Trigonal Rb2Pb2PAs from first principles

Rb2Pb2PAs was derived from Rb2Sn2PAs (P3m1) by replacing Sn by Ge, then replacing Ge by Pb.

Method
The geometry is from PBEsol (VASP, 500 eV cutoff) under symmetry constraints. Single-point runs followed with the hybrid HSE06 (VASP). Values from the machine-learned potential PET-MAD-S 1.6 and r2SCAN (GPAW) follow a separate relaxation.

Computing times, on virtual CPUs of a shared Intel Xeon server
Method | k-points | One run
PBEsol (VASP) | 8×8×2 | not given
r2SCAN (GPAW) | 8×8×2 | 2.4 min on 4 CPUs
HSE06 (VASP) | 4×4×1 | not given
HSE12s (VASP) | 4×4×1 | not given
PET-MAD-S 1.6 | n/a | under 1 s on 1 CPU
One run is the wall time to compute the 6-atom cell from scratch, at fixed geometry with those k-points, plus any analysis of its bands, orbitals and charges, which differs between methods.

Spin-orbit coupling is left out of the properties listed below, though the crystal holds Pb. The formation energy's elemental references include orthorhombic P.

Properties
Property | Method and value
Band gap (eV) | PBEsol gives 0.51, HSE06 gives 0.79, r2SCAN gives 0.61
Formation energy (eV/atom) | PBEsol gives −0.280, PET-MAD-S 1.6 gives −0.443, r2SCAN gives −0.440
Volume per atom (Å³) | PBEsol gives 33.54, PET-MAD-S 1.6 gives 34.44, r2SCAN gives 34.44
Bulk modulus (GPa) | PBEsol gives 24, PET-MAD-S 1.6 gives 24, r2SCAN gives 24
Harmonic-mean electron mass (m_e) | r2SCAN gives 0.264
Harmonic-mean hole mass (m_e) | r2SCAN gives 0.46

In PBEsol the gap is indirect; the valence edge is mainly P p and As p. Local-orbital PBEsol in the program SIESTA disagrees on the harmonic-mean electron mass, giving 0.488 m_e.

Stability
At 0 K, PBEsol finds no imaginary vibration at the zone centre.

Structure
The crystal is trigonal (P3m1). Its primitive cell in extended XYZ format, in Å:
6
Lattice="4.2344 0 0 -2.1172 3.6671 0 0 0 12.9614" pbc="T T T"
P 0 2.445 2.228
As 0 0 8.687
Rb 0 0 0.056
Rb 0 2.445 6.437
Pb 2.117 1.222 3.502
Pb 2.117 1.222 10.057